Monoclinic Zn8AlGa from first principles

Zn8AlGa was derived from Zn4Al (R-3m) by replacing 50% of the Al by Ga in an ordered pattern.

How was it computed?
The geometry is from PBEsol (our DFT code, 420 eV cutoff) under symmetry constraints. Values from the hybrid HSE06 (our DFT code) and the machine-learned potential PET-OMAD-S follow a separate relaxation.

Computing times, on virtual CPUs of a shared Intel Xeon server
Method | k-points | One run
PBEsol (our DFT code) | 15×9×15 | 3.1 min on 6 CPUs
r2SCAN-L (VASP) | 15×9×15 | not given
r2SCAN (our DFT code) | 15×9×15 | 2.4 min on 6 CPUs
HSE06 (our DFT code) | 14×9×14 | 4.9 min on 16 CPUs
PET-OMAD-S | n/a | under 1 s on 1 CPU
One run is the wall time to compute the 10-atom cell from scratch, at fixed geometry with those k-points, plus any analysis of its bands, orbitals and charges, which differs between methods.

PBEsol: This metal's shear constants change too much with the k-mesh or smearing to give. HSE06 tends to make a metal's bands too wide and its moments too large, so a GGA is often nearer to measurement. The density of states is a broadened average over interpolated bands, and can be 20% or more from the value at the Fermi level itself. The k-mesh alone changes the proportions of a cell here by 4.4%, so axial ratios and single lattice constants are uncertain by about that much.

Where are the atoms?
data_Zn8AlGa
_symmetry_space_group_name_H-M 'C2/m'
_symmetry_Int_Tables_number 12
_cell_length_a 23.073
_cell_length_b 2.765
_cell_length_c 4.607
_cell_angle_alpha 90
_cell_angle_beta 92.24
_cell_angle_gamma 90
loop_
_atom_site_label
_atom_site_fract_x
_atom_site_fract_y
_atom_site_fract_z
Ga1 0 0 0
Al1 0 0.5 0.5
Zn1 0.2988 0 0.1022
Zn2 0.2019 0 0.3987
Zn3 0.1032 0 0.6967
Zn4 0.6048 0 0.1999

What does the calculation predict?
Property | PBEsol | HSE06 | PET-OMAD-S
Formation energy (eV/atom) | 0.030 | 0.032 | 0.022
Volume per atom (Å³) | 14.68 | 15.63 | 14.71
Bulk modulus (GPa) | 83 | n/a | 80
Density of states within 0.4 eV of E_F (states/eV per atom) | 0.29 | 0.26 | n/a

It has no band gap in PBEsol, and the states at the Fermi level are mainly Zn p and Zn s. It has none in HSE06 either.

What is known of its stability?
At 0 K, PBEsol finds no imaginary vibration at the zone centre. In PBEsol it is unstable against its elements.